Relaxed structures: In2GeSiO7

One point defect at a time was put into In2GeSiO7: O interstitial; In interstitial. The perfect cell has 33 atoms. Its lattice was held, and the atoms relaxed.

A neutral O interstitial in In2GeSiO7 (Cm), 33-atom cell, relaxed in PBEsol (VASP):
34
Lattice="-5.5714 0 -4.7663 -4.3283 -4.3852 4.7239 -4.3283 4.3852 4.7239" pbc="T T T"
Si -4.549 0.013 -2.89
O -6.065 0.117 -2.393
Ge -7.773 0.07 -2.033
O -3.63 -0.085 -1.521
O -7.895 -1.408 -1.089
O -8.049 1.56 -1.144
In -6.578 -2.673 -0.021
In -6.7 2.741 -0.038
O -8.629 3.043 0.941
O -8.521 -3.013 0.972
O -5.261 -1.4 1.016
O -5.482 1.267 0.963
O -9.303 -0.025 1.072
O -2.893 -0.002 1.125
Si -5.596 -0.064 1.926
O -7.045 -0.199 2.625
Ge -8.79 -0.053 2.74
O -4.587 -0.012 3.24
O -11.251 0.109 3.332
O -9.207 -1.564 3.547
O -8.988 1.458 3.629
O -5.662 2.955 3.682
O -5.907 -2.823 3.774
In -7.907 -2.827 4.574
In -4.25 -1.758 4.559
In -4.367 1.648 4.702
In -7.625 2.657 4.665
O -6.31 1.366 5.728
O -7.386 -1.183 5.829
O -10.322 -0.001 5.905
O -5.883 -1.267 6.042
Si -6.676 0.138 6.773
O -8.084 0.585 7.543
Ge -9.792 0.111 7.569
